Relaxed structures: Sc2InN3

One point defect at a time was put into strained Sc2InN3: N vacancy (site 1 of 2); Sc-on-In antisite; O interstitial. The perfect cell has 30 atoms. Its lattice was held, and the atoms relaxed.

A neutral N vacancy (site 1 of 2) in Sc2InN3 (Immm), under +2.4% of biaxial strain in the (001) plane ({110} on the underlying cubic axes), 30-atom cell, relaxed in PBEsol (VASP):
29
Lattice="-2.3241 -4.9459 -4.7297 2.3241 4.9459 -4.7297 4.6482 -6.5945 0" pbc="T T T"
N 2.324 -3.297 -9.384
In 0 0 -9.438
Sc 2.311 -5.079 -7.962
Sc 2.338 -1.515 -7.962
N 4.622 -4.931 -7.782
N 0.026 -1.664 -7.782
N 2.318 -6.598 -6.385
N 2.331 0.004 -6.385
Sc -0.159 -3.284 -6.276
Sc 4.807 -3.311 -6.276
Sc 0 0 -6.316
In 2.344 -4.864 -4.809
In 2.305 -1.731 -4.809
In 2.283 -8.217 -4.693
N -0.009 -4.925 -4.723
N 4.663 -4.935 -4.722
N -0.015 -1.66 -4.722
N 4.657 -1.669 -4.723
In 2.366 1.623 -4.693
Sc 0 0 -3.189
N 2.305 -6.585 -3.071
Sc 0.021 -3.275 -3.136
Sc 4.628 -3.32 -3.136
N 2.343 -0.009 -3.071
N 2.324 -3.297 -3.02
Sc 2.319 -4.952 -1.609
N 4.648 -4.953 -1.639
N 0 -1.641 -1.639
Sc 2.329 -1.643 -1.609

A neutral Sc-on-In antisite in Sc2InN3 (Immm), under +2.4% of biaxial strain in the (001) plane ({110} on the underlying cubic axes), 30-atom cell, relaxed in PBEsol (VASP):
{"group": "C2/m", "cell": {"a": 10.929, "b": 9.459, "c": 8.068, "beta": 119.65}, "sites": [["In", "4i", 0.1028, 0.5, 0.4035], ["In", "4i", 0.1983, 0, 0.8013], ["N", "2c", 0, 0, 0.5], ["N", "4h", 0, 0.3252, 0.5], ["N", "4i", 0.1001, 0.5, 0.899], ["N", "4i", 0.1919, 0, 0.2876], ["N", "8j", 0.0981, 0.1736, 0.904], ["N", "8j", 0.2015, 0.3256, 0.3021], ["Sc", "2a", 0, 0, 0], ["Sc", "4g", 0, 0.3334, 0], ["Sc", "8j", 0.0996, 0.1677, 0.3993], ["Sc", "8j", 0.201, 0.3326, 0.8017]]}

A neutral O interstitial in Sc2InN3 (Immm), under +2.4% of biaxial strain in the (001) plane ({110} on the underlying cubic axes), 30-atom cell, relaxed in PBEsol (VASP):
31
Lattice="-2.3241 -4.9459 -4.7297 2.3241 4.9459 -4.7297 4.6482 -6.5945 0" pbc="T T T"
Sc 2.325 -4.891 -7.877
N 4.67 -4.897 -7.82
Sc 2.37 -1.689 -7.85
N -0.029 -1.626 -7.789
N 2.327 -6.537 -6.377
N 2.432 -3.259 -6.42
Sc -0.062 -3.198 -6.398
N 2.348 0.038 -6.424
Sc 4.667 -3.247 -6.339
Sc 0.055 0.015 -6.338
In 2.33 -8.195 -4.748
N -0.375 -5.334 -4.748
In 2.591 -4.937 -4.748
N 4.753 -4.896 -4.748
O 0.58 -4.254 -4.748
In 2.327 -1.629 -4.748
N 4.641 -1.616 -4.748
In 6.839 -1.59 -4.748
N 0.012 -1.523 -4.748
In 2.37 1.688 -4.748
Sc 4.667 -3.247 -3.157
Sc 0.055 0.015 -3.159
N 2.327 -6.537 -3.119
N 2.432 -3.259 -3.076
Sc -0.062 -3.198 -3.098
N 2.348 0.038 -3.073
N 4.67 -4.897 -1.676
N -0.029 -1.626 -1.707
Sc 2.325 -4.891 -1.619
Sc 2.37 -1.689 -1.647
N 2.332 -3.338 -0.018
